Relaxed structures from a DFT study of interstitial Na in GeSe2 (I-42d)

They can include metastable forms and reference structures, such as a clean host or a free molecule. Learned potentials proposed many of the starting structures, and made any amorphous part.

A periodic cell (Ge16NaSe32, charge -1), relaxed in DD-RSH-CAM:
49
Lattice="-11.5864 0 0 0 -11.5864 0 -5.7932 -5.7932 9.6418" pbc="T T T"
Se -4.457 -10.125 0.978
Se -1.311 -1.474 0.999
Se -1.369 -7.458 1.139
Se -7.178 -7.196 1.075
Se -10.196 -4.415 1.128
Se -4.436 -4.15 1.134
Se -7.234 -1.413 1.219
Se -10.164 -10.164 1.274
Ge -5.923 -8.808 2.251
Ge -11.439 -2.778 2.285
Ge -5.826 -2.805 2.672
Ge -11.582 -8.773 2.76
Na -2.875 -5.785 2.781
Se -3.985 -12.712 3.385
Se -13.461 -10.509 3.401
Se -9.819 -7.018 3.428
Se -7.511 -4.523 3.435
Se -9.974 -13.011 3.513
Se -7.379 -10.144 3.505
Se -4.647 -7.561 3.788
Se -12.715 -4.01 3.837
Ge -8.64 -8.545 4.733
Ge -8.71 -3.011 4.746
Ge -14.398 -14.183 4.773
Ge -3.02 -9.011 4.754
Se -13.139 -7.336 5.636
Se -4.244 -4.3 5.659
Se -7.242 -13.09 5.867
Se -10.079 -10.084 5.868
Se -7.218 -7.286 6.139
Se -10.121 -4.286 6.135
Se -4.408 -10.162 6.248
Se -13.023 -13.008 6.258
Ge -14.476 -5.817 6.936
Ge -8.667 -11.59 7.043
Ge -8.678 -5.8 7.223
Ge -14.496 -11.566 7.374
Se -13.02 -16.04 8.185
Se -15.944 -7.142 8.197
Se -10.127 -12.951 8.297
Se -7.262 -15.937 8.422
Se -7.254 -10.229 8.364
Se -10.142 -7.258 8.369
Se -15.897 -13.051 8.533
Se -13.047 -10.094 8.504
Ge -11.666 -5.88 9.52
Ge -17.28 -17.287 9.558
Ge -5.874 -11.669 9.633
Ge -11.505 -11.512 9.589

A periodic cell (Ge16NaSe32, charge -2, net moment 1 μB), relaxed in DD-RSH-CAM:
49
Lattice="-11.5864 0 0 0 -11.5864 0 -5.7932 -5.7932 9.6418" pbc="T T T"
Ge -5.918 -11.586 0.313
Ge -11.436 -5.746 0.41
Na -2.85 -2.935 0.592
Se -9.594 -3.898 0.937
Se -7.655 -1.831 0.933
Se -1.588 -7.524 1.039
Se -10.098 -9.991 1.144
Se -4.227 -9.88 1.052
Se -7.288 -7.379 1.143
Se -4.745 -4.622 1.505
Se -1.026 -1.171 1.488
Ge -11.124 -2.85 2.35
Ge -11.692 -8.719 2.366
Ge -5.705 -8.657 2.371
Ge -6.181 -2.91 2.4
Se -12.722 -4.357 3.087
Se -4.608 -13.013 3.288
Se -7.185 -10.124 3.529
Se -10.19 -7.287 3.554
Se -12.988 -10.139 3.745
Se -4.4 -7.246 3.736
Se -10.059 -13.004 3.881
Se -7.298 -4.342 3.889
Ge -2.992 -2.995 4.458
Ge -8.682 -8.706 4.71
Ge -14.473 -8.681 4.841
Ge -8.702 -14.48 5.067
Se -13.186 -13.074 5.748
Se -7.312 -7.246 5.949
Se -10.047 -10.135 6.006
Se -13.069 -7.162 5.979
Se -4.38 -4.321 5.999
Se -4.312 -10.101 6.056
Se -7.223 -13.076 6.241
Se -10.178 -4.345 6.2
Ge -14.537 -11.729 7.123
Ge -14.481 -5.678 7.169
Ge -8.605 -11.491 7.306
Ge -8.756 -5.894 7.273
Se -12.974 -10.294 8.208
Se -15.964 -7.146 8.29
Se -7.311 -16.001 8.421
Se -13.048 -15.959 8.47
Se -15.91 -12.983 8.497
Se -10.054 -12.965 8.452
Se -7.044 -10.187 8.451
Se -10.284 -7.19 8.482
Ge -17.252 -17.25 9.56
Ge -11.711 -11.708 9.566

A periodic cell (Ge16NaSe32, charge -3), relaxed in DD-RSH-CAM:
49
Lattice="-11.5864 0 0 0 -11.5864 0 -5.7932 -5.7932 9.6418" pbc="T T T"
Ge -5.875 -5.983 0.026
Ge -6.013 -0.099 0.093
Na -2.886 -2.978 0.634
Se -10.058 -9.926 0.996
Se -1.323 -7.061 1.043
Se -4.523 -10.204 1.187
Se -7.385 -7.379 1.228
Se -7.345 -1.579 1.244
Se -9.98 -4.355 1.306
Se -1.036 -1.108 1.389
Se -4.743 -4.662 1.572
Ge -11.571 -8.598 2.286
Ge -5.915 -8.751 2.435
Ge -11.36 -2.842 2.437
Ge -5.993 -2.936 2.989
Se -3.859 -12.714 3.233
Se -13.107 -10.095 3.33
Se -13.015 -4.166 3.46
Se -10.082 -7.28 3.587
Se -4.411 -7.311 3.57
Se -7.716 -4.766 3.553
Se -10.066 -13.134 3.849
Se -7.239 -10.165 3.769
Ge -2.818 -14.194 4.634
Ge -2.833 -8.669 4.67
Ge -8.823 -8.812 4.91
Ge -8.687 -3.174 4.89
Se -13.006 -7.138 5.791
Se -4.242 -4.174 5.798
Se -7.203 -13.308 5.896
Se -4.169 -10.067 5.979
Se -12.94 -13.063 6.105
Se -10.099 -10.322 6.104
Se -7.392 -7.311 6.086
Se -10.229 -4.362 6.25
Ge -14.457 -5.699 7.008
Ge -14.377 -11.551 7.189
Ge -8.781 -5.856 7.301
Ge -8.524 -11.787 7.506
Se -15.983 -7.177 8.082
Se -10.476 -13.245 8.347
Se -6.809 -9.643 8.316
Se -13.035 -15.968 8.37
Se -15.967 -12.836 8.351
Se -7.299 -15.993 8.455
Se -10.295 -7.255 8.468
Se -13.05 -10.197 8.554
Ge -17.302 -11.255 9.539
Ge -17.175 -5.69 9.457

A periodic cell (Ge16NaSe32, net moment 1 μB), relaxed in DD-RSH-CAM:
49
Lattice="-11.5864 0 0 0 -11.5864 0 -5.7932 -5.7932 9.6418" pbc="T T T"
Ge -11.53 -5.802 0.188
Se -1.492 -7.761 0.853
Se -4.536 -4.13 0.934
Se -4.409 -10.101 1.089
Se -9.921 -4.071 1.073
Se -7.29 -1.393 1.14
Se -10.163 -10.289 1.175
Se -7.259 -7.202 1.176
Se -1.369 -1.473 1.16
Na -2.821 -5.834 2.233
Ge -11.664 -8.87 2.324
Ge -5.889 -8.749 2.319
Ge -11.382 -2.79 2.325
Ge -5.879 -2.812 2.377
Se -4.274 -13.036 3.456
Se -7.353 -10.178 3.482
Se -10.24 -7.353 3.46
Se -13.063 -10.25 3.648
Se -7.204 -4.271 3.646
Se -10.073 -12.952 3.67
Se -4.544 -7.405 3.738
Se -12.754 -4.194 3.7
Ge -8.763 -8.722 4.707
Ge -2.861 -2.865 4.724
Ge -8.67 -14.432 4.843
Ge -2.926 -8.8 4.793
Se -4.289 -4.365 5.844
Se -13.098 -7.255 5.884
Se -7.336 -7.266 5.877
Se -13.074 -13.022 5.962
Se -10.125 -10.158 5.988
Se -4.376 -10.195 5.996
Se -10.11 -4.328 5.983
Se -7.242 -13.04 6.093
Ge -14.497 -5.803 7.121
Ge -8.718 -5.839 7.133
Ge -14.553 -11.647 7.196
Ge -8.653 -11.529 7.238
Se -13.054 -15.956 8.315
Se -7.227 -16.039 8.293
Se -13.089 -10.171 8.308
Se -15.934 -7.262 8.275
Se -15.941 -13.018 8.443
Se -10.139 -12.971 8.413
Se -10.169 -7.23 8.366
Se -7.236 -10.178 8.502
Ge -11.673 -11.579 9.529
Ge -5.783 -5.856 9.522
Ge -11.622 -5.791 9.548

A periodic cell (Ge16NaSe32, charge -3), relaxed in DD-RSH-CAM:
49
Lattice="-11.5864 0 0 0 -11.5864 0 -5.7932 -5.7932 9.6418" pbc="T T T"
Ge -11.412 -11.522 0.1
Ge -5.907 -0.123 0.163
Se -7.244 -7.322 0.804
Se -1 -7.551 0.997
Se -10.065 -4.312 1.068
Se -4.898 -4.075 1.061
Se -4.497 -10.096 1.168
Se -1.272 -1.399 1.258
Se -10.017 -10.281 1.476
Na -2.897 -5.741 1.479
Se -7.362 -1.259 1.571
Ge -5.938 -8.607 2.276
Ge -11.486 -2.957 2.363
Ge -11.378 -8.712 2.821
Ge -6.13 -2.857 3.073
Se -4.08 -13.015 3.346
Se -13.338 -10.227 3.322
Se -7.661 -4.99 3.331
Se -9.665 -6.755 3.385
Se -4.484 -7.202 3.529
Se -12.934 -4.38 3.608
Se -7.324 -9.877 3.688
Se -10.017 -13.385 3.754
Ge -3.006 -8.75 4.601
Ge -2.831 -2.85 4.692
Ge -8.679 -3.483 4.811
Ge -8.701 -8.302 4.859
Se -7.011 -13.691 5.544
Se -13.123 -7.298 5.779
Se -4.429 -10.105 5.895
Se -4.263 -4.287 5.941
Se -13 -13.05 5.967
Se -10.246 -9.62 5.978
Se -7.203 -7.222 6.326
Se -10.153 -4.475 6.349
Ge -8.479 -11.266 6.844
Ge -14.521 -11.566 6.994
Ge -14.459 -5.834 7.085
Ge -8.677 -5.858 7.533
Se -16.019 -12.938 8.166
Se -10.017 -12.748 8.166
Se -13.143 -10.15 8.229
Se -12.975 -16.105 8.342
Se -15.926 -7.185 8.322
Se -7.227 -15.948 8.656
Se -7.369 -10.046 8.843
Se -10.077 -7.307 8.778
Ge -11.596 -11.528 9.385
Ge -5.748 -11.524 9.543

A periodic cell (Ge16NaSe32, net moment 1 μB), relaxed in HSE06:
49
Lattice="-11.5864 0 0 0 -11.5864 0 -5.7932 -5.7932 9.6418" pbc="T T T"
Ge -11.468 -5.82 0.019
Ge -5.836 -5.752 0.085
Ge -11.559 -0.09 0.113
Se -1.266 -7.447 1.086
Se -4.504 -4.066 1.115
Se -7.342 -1.375 1.147
Se -4.43 -10.101 1.194
Se -10.02 -4.377 1.174
Se -10.111 -10.262 1.338
Se -7.252 -7.172 1.347
Se -1.341 -1.562 1.367
Ge -5.89 -8.758 2.448
Ge -11.52 -8.792 2.517
Ge -11.386 -2.964 2.5
Ge -5.914 -2.692 2.488
Na -2.83 -5.695 2.587
Se -13.08 -10.163 3.644
Se -9.971 -13.047 3.65
Se -4.623 -12.827 3.732
Se -7.32 -10.174 3.671
Se -10.15 -7.307 3.726
Se -7.225 -4.272 3.656
Se -4.556 -7.415 3.878
Se -12.481 -4.372 3.981
Ge -2.889 -2.84 4.635
Ge -8.621 -14.471 4.946
Ge -14.493 -8.77 4.924
Ge -8.692 -8.723 4.931
Se -4.316 -4.354 5.95
Se -13.035 -13.061 6.027
Se -10.113 -10.165 6.145
Se -4.316 -10.207 6.13
Se -7.256 -7.269 6.106
Se -13.101 -7.247 6.052
Se -7.228 -13.034 6.205
Se -10.031 -4.32 6.181
Ge -14.55 -5.757 7.223
Ge -14.419 -11.66 7.251
Ge -8.646 -5.818 7.341
Ge -8.69 -11.604 7.362
Se -13.03 -15.931 8.36
Se -15.868 -13.07 8.46
Se -13.043 -10.169 8.467
Se -15.914 -7.242 8.476
Se -10.151 -7.211 8.494
Se -7.215 -16.025 8.59
Se -10.123 -12.992 8.638
Se -7.227 -10.194 8.578
Ge -11.644 -17.356 9.626

A periodic cell (Ge16NaSe32, net moment 1 μB), relaxed in DD-RSH-CAM:
49
Lattice="-11.5864 0 0 0 -11.5864 0 -5.7932 -5.7932 9.6418" pbc="T T T"
Ge -11.468 -5.82 0.017
Ge -5.836 -5.749 0.081
Ge -11.559 -0.092 0.111
Se -1.266 -7.439 1.09
Se -4.505 -4.071 1.122
Se -7.33 -1.376 1.146
Se -4.437 -10.102 1.195
Se -10.025 -4.378 1.174
Se -10.119 -10.262 1.338
Se -7.245 -7.171 1.344
Se -1.338 -1.562 1.367
Ge -5.889 -8.756 2.45
Ge -11.524 -8.791 2.516
Ge -11.388 -2.966 2.501
Ge -5.913 -2.694 2.492
Na -2.829 -5.695 2.592
Se -13.079 -10.164 3.645
Se -9.976 -13.05 3.653
Se -4.626 -12.827 3.736
Se -7.322 -10.17 3.668
Se -10.148 -7.313 3.723
Se -7.223 -4.275 3.657
Se -4.551 -7.414 3.876
Se -12.483 -4.37 3.981
Ge -2.889 -2.838 4.633
Ge -8.62 -14.471 4.942
Ge -14.492 -8.77 4.922
Ge -8.691 -8.722 4.931
Se -4.309 -4.351 5.949
Se -13.04 -13.064 6.028
Se -10.109 -10.165 6.144
Se -4.311 -10.206 6.131
Se -7.26 -7.269 6.107
Se -13.107 -7.249 6.056
Se -7.235 -13.035 6.206
Se -10.025 -4.319 6.179
Ge -14.549 -5.755 7.226
Ge -14.42 -11.662 7.254
Ge -8.646 -5.818 7.342
Ge -8.691 -11.603 7.364
Se -13.03 -15.928 8.36
Se -15.868 -13.072 8.462
Se -13.044 -10.168 8.464
Se -15.913 -7.242 8.476
Se -10.151 -7.212 8.492
Se -7.215 -16.026 8.589
Se -10.123 -12.99 8.638
Se -7.225 -10.196 8.576
Ge -11.643 -17.356 9.62
